Relaxed structures: La2Ni2Ga

Films of La2Ni2Ga with (100) faces were cut to different thicknesses. Each has the bulk's composition, and bare surfaces. Indices refer to the conventional cell of the ordered crystal (P4/mbm). The in-plane lattice was held at the bulk's, and all atoms relaxed.

La2Ni2Ga (P4/mbm), relaxed in PBEsol:
{"group": "P4/mbm", "cell": {"a": 7.259, "c": 3.841}, "sites": [["Ga", "2b", 0, 0, 0.5], ["La", "4g", 0.1821, 0.6821, 0], ["Ni", "4h", 0.1218, 0.3782, 0.5]]}

La2Ni2Ga (P4/mbm), relaxed in r2SCAN+rVV10:
{"group": "P4/mbm", "cell": {"a": 7.332, "c": 3.866}, "sites": [["Ga", "2b", 0, 0, 0.5], ["La", "4g", 0.1845, 0.6845, 0], ["Ni", "4h", 0.119, 0.381, 0.5]]}

The (100) surface of La2Ni2Ga (P4/mbm), 3.6 Å film, relaxed in r2SCAN:
5
Lattice="7.3897 0 0 0 3.8733 0 0 0 15.6321" pbc="T T F"
La 4.875 0 6.352
Ni 2.436 1.937 7.648
Ga 0 1.937 7.816
Ni 4.954 1.937 7.984
La 2.515 0 9.28

The (100) surface of La2Ni2Ga (P4/mbm), 3.6 Å film, relaxed in PBEsol:
5
Lattice="7.2586 0 0 0 3.8418 0 0 0 15.6321" pbc="T T F"
La 4.75 0 6.385
Ni 2.405 1.921 7.577
Ga 0 1.921 7.816
Ni 4.854 1.921 8.056
La 2.509 0 9.247

The (100) surface of La2Ni2Ga (P4/mbm), 3.6 Å film, relaxed in r2SCAN+rVV10:
5
Lattice="7.332 0 0 0 3.8655 0 0 0 15.6321" pbc="T T F"
La 4.827 0 6.353
Ni 2.419 1.933 7.641
Ga 0 1.933 7.816
Ni 4.913 1.933 7.991
La 2.505 0 9.28

The (100) surface of La2Ni2Ga (P4/mbm), 7.2 Å film, relaxed in r2SCAN:
10
Lattice="7.3897 0 0 0 3.8733 0 0 0 19.2485" pbc="T T F"
La 4.82 0 6.335
Ni 2.589 1.937 7.279
Ga 0.051 1.937 7.71
Ni 4.975 1.937 8.095
La 2.345 0 9.099
La 6.04 0 10.149
Ni 1.28 1.937 11.153
Ga 3.746 1.937 11.538
Ni 6.283 1.937 11.97
La 1.125 0 12.914

The (100) surface of La2Ni2Ga (P4/mbm), 7.2 Å film, relaxed in PBEsol:
10
Lattice="7.2586 0 0 0 3.8418 0 0 0 19.2485" pbc="T T F"
La 4.7 0 6.4
Ni 2.569 1.921 7.298
Ga 0.067 1.921 7.73
Ni 4.887 1.921 8.186
La 2.295 0 9.134
La 5.924 0 10.114
Ni 1.258 1.921 11.063
Ga 3.696 1.921 11.518
Ni 6.198 1.921 11.951
La 1.07 0 12.848

The (100) surface of La2Ni2Ga (P4/mbm), 7.2 Å film, relaxed in r2SCAN+rVV10:
10
Lattice="7.332 0 0 0 3.8655 0 0 0 19.2485" pbc="T T F"
La 4.781 0 6.345
Ni 2.57 1.933 7.289
Ga 0.053 1.933 7.715
Ni 4.934 1.933 8.114
La 2.326 0 9.111
La 5.992 0 10.138
Ni 1.268 1.933 11.134
Ga 3.719 1.933 11.534
Ni 6.236 1.933 11.96
La 1.115 0 12.904

The (100) surface of La2Ni2Ga (P4/mbm), 10.8 Å film, relaxed in r2SCAN:
15
Lattice="7.3897 0 0 0 3.8733 0 0 0 22.8649" pbc="T T F"
La 5.208 0 6.337
Ni 2.659 1.937 7.137
Ga 0.092 1.937 7.901
Ni 4.894 1.937 8.067
La 2.428 0 8.988
La 6.042 0 10.126
Ni 0.869 1.937 10.5
Ga 3.695 1.937 11.432
Ni 6.521 1.937 12.365
La 1.348 0 12.739
La 4.962 0 13.877
Ni 2.495 1.937 14.798
Ga 7.298 1.937 14.964
Ni 4.731 1.937 15.727
La 2.181 0 16.528

The (100) surface of La2Ni2Ga (P4/mbm), 10.8 Å film, relaxed in PBEsol:
15
Lattice="7.2586 0 0 0 3.8418 0 0 0 22.8649" pbc="T T F"
La 5.009 0 6.438
Ni 2.653 1.921 7.177
Ga 0.116 1.921 7.906
Ni 4.847 1.921 8.235
La 2.398 0 9.05
La 5.966 0 10.139
Ni 0.958 1.921 10.569
Ga 3.629 1.921 11.432
Ni 6.3 1.921 12.296
La 1.293 0 12.726
La 4.861 0 13.815
Ni 2.412 1.921 14.63
Ga 7.143 1.921 14.959
Ni 4.606 1.921 15.687
La 2.249 0 16.427

The (100) surface of La2Ni2Ga (P4/mbm), 10.8 Å film, relaxed in r2SCAN+rVV10:
15
Lattice="7.332 0 0 0 3.8655 0 0 0 22.8649" pbc="T T F"
La 5.157 0 6.36
Ni 2.652 1.933 7.155
Ga 0.108 1.933 7.912
Ni 4.881 1.933 8.11
La 2.429 0 9.01
La 6.004 0 10.134
Ni 0.909 1.933 10.526
Ga 3.666 1.933 11.432
Ni 6.423 1.933 12.339
La 1.328 0 12.731
La 4.903 0 13.855
Ni 2.451 1.933 14.755
Ga 7.224 1.933 14.953
Ni 4.68 1.933 15.71
La 2.175 0 16.505
